Relaxed structures: Co5Cu2

Films of Co5Cu2 with (100) faces were cut to different thicknesses. Each has the bulk's composition, and bare surfaces. Indices refer to the conventional cell of the ordered crystal (Immm). On the cubic axes of the simpler crystal in which Co and Cu aren't told apart, (100) is of the type {110}. The in-plane lattice was held at the bulk's, and all atoms relaxed.

The (100) surface of Co5Cu2 (Immm), 3.7 Å film, spin-polarized, relaxed in r2SCAN:
21
Lattice="17.3413 0 0 0 3.5902 0 0 0 15.4657" pbc="T T F"
Cu 2.487 1.795 6.497
Cu 14.854 1.795 6.497
Co 0 1.795 6.624
Co 4.948 1.795 6.608
Co 7.442 1.795 6.625
Co 9.899 1.795 6.625
Co 12.393 1.795 6.608
Co 1.24 0 7.733
Co 3.73 0 7.733
Cu 6.197 0 7.733
Co 8.671 0 7.733
Cu 11.144 0 7.733
Co 13.611 0 7.733
Co 16.101 0 7.733
Co 0 1.795 8.841
Co 7.442 1.795 8.841
Co 9.899 1.795 8.841
Co 4.948 1.795 8.858
Co 12.393 1.795 8.858
Cu 2.487 1.795 8.969
Cu 14.854 1.795 8.969

The (100) surface of Co5Cu2 (Immm), 3.7 Å film, spin-polarized, relaxed in PBEsol:
21
Lattice="17.2453 0 0 0 3.51 0 0 0 15.4657" pbc="T T F"
Cu 2.46 1.755 6.502
Cu 14.785 1.755 6.502
Co 0 1.755 6.635
Co 4.915 1.755 6.625
Co 7.413 1.755 6.613
Co 9.833 1.755 6.613
Co 12.33 1.755 6.625
Co 1.227 0 7.733
Co 3.712 0 7.733
Cu 6.175 0 7.733
Co 8.623 0 7.733
Cu 11.071 0 7.733
Co 13.534 0 7.733
Co 16.018 0 7.733
Co 0 1.755 8.831
Co 4.915 1.755 8.841
Co 12.33 1.755 8.841
Co 7.413 1.755 8.853
Co 9.833 1.755 8.853
Cu 2.46 1.755 8.964
Cu 14.785 1.755 8.964

The (100) surface of Co5Cu2 (Immm), 4.9 Å film, spin-polarized, relaxed in r2SCAN:
28
Lattice="17.3413 0 0 0 3.5902 0 0 0 16.6986" pbc="T T F"
Cu 2.45 1.795 6.439
Cu 14.891 1.795 6.439
Co 0 1.795 6.738
Co 4.891 1.795 6.726
Co 7.432 1.795 6.72
Co 9.909 1.795 6.72
Co 12.45 1.795 6.726
Co 3.712 0 7.616
Co 8.671 0 7.622
Co 13.629 0 7.616
Co 1.24 0 7.657
Cu 6.184 0 7.74
Cu 11.158 0 7.74
Co 16.101 0 7.657
Cu 2.487 1.795 8.958
Co 7.43 1.795 9.041
Co 9.911 1.795 9.041
Cu 14.854 1.795 8.958
Co 0 1.795 9.076
Co 4.959 1.795 9.082
Co 12.383 1.795 9.082
Co 1.238 0 9.979
Co 3.779 0 9.973
Co 8.671 0 9.96
Co 13.562 0 9.973
Co 16.103 0 9.979
Cu 6.221 0 10.259
Cu 11.121 0 10.259

The (100) surface of Co5Cu2 (Immm), 4.9 Å film, spin-polarized, relaxed in PBEsol:
28
Lattice="17.2453 0 0 0 3.51 0 0 0 16.6986" pbc="T T F"
Cu 2.466 1.755 6.418
Cu 14.779 1.755 6.418
Co 0 1.755 6.631
Co 4.914 1.755 6.726
Co 12.331 1.755 6.726
Co 7.414 1.755 6.751
Co 9.831 1.755 6.751
Co 1.222 0 7.592
Co 3.703 0 7.615
Co 13.542 0 7.615
Co 16.023 0 7.592
Co 8.623 0 7.717
Cu 6.164 0 7.788
Cu 11.082 0 7.788
Cu 2.459 1.755 8.911
Cu 14.786 1.755 8.911
Co 0 1.755 8.981
Co 4.92 1.755 9.084
Co 7.4 1.755 9.107
Co 9.845 1.755 9.107
Co 12.326 1.755 9.084
Co 1.209 0 9.948
Co 16.036 0 9.948
Co 3.708 0 9.972
Co 13.537 0 9.972
Co 8.623 0 10.068
Cu 6.156 0 10.28
Cu 11.089 0 10.28

The (100) surface of Co5Cu2 (Immm), 6.2 Å film, spin-polarized, relaxed in r2SCAN:
35
Lattice="17.3413 0 0 0 3.5902 0 0 0 17.9314" pbc="T T F"
Cu 2.474 1.795 6.514
Cu 14.867 1.795 6.514
Co 4.923 1.795 6.625
Co 12.418 1.795 6.625
Co 0 1.795 6.693
Co 7.447 1.795 6.653
Co 9.895 1.795 6.653
Co 1.233 0 7.702
Co 3.74 0 7.708
Cu 6.201 0 7.696
Co 8.671 0 7.685
Cu 11.14 0 7.696
Co 13.601 0 7.708
Co 16.109 0 7.702
Co 0 1.795 8.966
Cu 2.471 1.795 8.966
Co 4.932 1.795 8.966
Co 7.472 1.795 8.966
Co 9.869 1.795 8.966
Co 12.409 1.795 8.966
Cu 14.87 1.795 8.966
Co 1.233 0 10.23
Co 3.74 0 10.224
Cu 6.201 0 10.235
Co 8.671 0 10.246
Cu 11.14 0 10.235
Co 13.601 0 10.224
Co 16.109 0 10.23
Co 0 1.795 11.238
Co 4.923 1.795 11.307
Co 7.447 1.795 11.279
Co 9.895 1.795 11.279
Co 12.418 1.795 11.307
Cu 2.474 1.795 11.417
Cu 14.867 1.795 11.417

The (100) surface of Co5Cu2 (Immm), 6.2 Å film, spin-polarized, relaxed in PBEsol:
35
Lattice="17.2453 0 0 0 3.51 0 0 0 17.9314" pbc="T T F"
Cu 2.456 1.755 6.49
Cu 14.79 1.755 6.49
Co 7.418 1.755 6.634
Co 9.827 1.755 6.634
Co 0 1.755 6.675
Co 4.896 1.755 6.654
Co 12.349 1.755 6.654
Co 1.218 0 7.702
Co 3.706 0 7.696
Cu 6.17 0 7.697
Co 8.623 0 7.674
Cu 11.076 0 7.697
Co 13.54 0 7.696
Co 16.027 0 7.702
Co 0 1.755 8.966
Cu 2.456 1.755 8.966
Co 4.899 1.755 8.966
Co 7.414 1.755 8.966
Co 9.831 1.755 8.966
Co 12.346 1.755 8.966
Cu 14.789 1.755 8.966
Co 1.218 0 10.229
Co 3.706 0 10.236
Cu 6.17 0 10.234
Cu 11.076 0 10.234
Co 13.54 0 10.236
Co 16.027 0 10.229
Co 8.623 0 10.257
Co 0 1.755 11.257
Co 4.896 1.755 11.278
Co 7.418 1.755 11.297
Co 9.827 1.755 11.297
Co 12.349 1.755 11.278
Cu 2.456 1.755 11.441
Cu 14.79 1.755 11.441
